Relaxed structures: Ta2Se8I

In Ta2Se8I, one I atom in 4 was replaced by Cl or Te. All runs used one cell of 44 atoms, in which the atoms and the lattice relaxed.

Ta2Se8I (I422), relaxed in PBEsol (VASP):
{"group": "I422", "cell": {"a": 9.418, "c": 12.748}, "sites": [["I", "4e", 0, 0, 0.1542], ["Se", "16k", 0.0491, 0.283, 0.3702], ["Se", "16k", 0.1218, 0.3096, 0.8797], ["Ta", "4c", 0, 0.5, 0], ["Ta", "4d", 0, 0.5, 0.25]]}

Cl substituting for I in Ta2Se8I (I422), 1 in 4, relaxed in PBEsol (VASP):
44
Lattice="-9.3809 0.0276 0.0319 0.0276 -9.3468 -0.0235 -0.0427 0.0315 12.7515" pbc="T T T"
Ta -4.703 -0.002 0.063
Se -6.464 -8.177 1.509
Se -1.14 -6.442 1.493
Se -8.222 -2.838 1.542
Se -4.202 -7.279 1.627
Se -2.011 -4.179 1.632
Se -2.914 -1.142 1.552
Se -7.351 -5.103 1.682
Se -5.178 -2.047 1.669
I 0.006 -9.334 1.836
Ta 0.003 -4.659 3.17
Ta -4.707 0.019 3.193
I -4.689 -4.651 4.398
Se -2.62 -8.856 4.692
Se -0.453 -2.636 4.713
Se -6.774 -0.439 4.708
Se -5.838 -7.524 4.788
Se -8.928 -6.654 4.75
Se -1.796 -5.788 4.842
Se -3.552 -1.771 4.825
Se -7.588 -3.504 4.881
Ta -4.715 0.027 6.304
Ta -9.388 -4.63 6.468
Se -3.547 -7.532 7.869
Se -1.793 -3.487 7.913
Se -5.863 -1.763 7.883
Se -6.717 -8.851 7.988
Se -0.49 -6.706 8.045
Se -7.608 -5.786 7.963
Se -2.695 -0.441 8.022
Se -8.913 -2.56 8.052
I -4.701 -4.64 8.323
Ta -4.726 0.021 9.541
Ta -9.391 -4.606 9.595
Cl -9.296 -0.098 10.909
Se -5.088 -7.291 11.063
Se -2.083 -5.004 11.083
Se -7.321 -4.212 11.124
Se -4.326 -1.994 11.101
Se -2.89 -8.224 11.219
Se -8.279 -6.424 11.243
Se -1.105 -2.777 11.181
Se -6.565 -1.079 11.218
Ta -9.403 -4.59 12.711

Te substituting for I in Ta2Se8I (I422), 1 in 4, relaxed in PBEsol (VASP):
{"group": "P4", "cell": {"a": 9.338, "c": 12.748}, "sites": [["I", "1a", 0, 0, 0.1545], ["I", "1b", 0.5, 0.5, 0.3438], ["I", "1b", 0.5, 0.5, 0.6512], ["Se", "4d", 0.0501, 0.2829, 0.3695], ["Se", "4d", 0.051, 0.7183, 0.6311], ["Se", "4d", 0.1138, 0.2964, 0.8799], ["Se", "4d", 0.1237, 0.6912, 0.1194], ["Se", "4d", 0.1913, 0.3774, 0.6219], ["Se", "4d", 0.1913, 0.6215, 0.3799], ["Se", "4d", 0.2175, 0.4482, 0.1284], ["Se", "4d", 0.2187, 0.5489, 0.8705], ["Ta", "2c", 0, 0.5, 0.2476], ["Ta", "2c", 0, 0.5, 0.5024], ["Ta", "2c", 0, 0.5, 0.7532], ["Ta", "2c", 0, 0.5, 0.9968], ["Te", "1a", 0, 0, 0.8479]]}
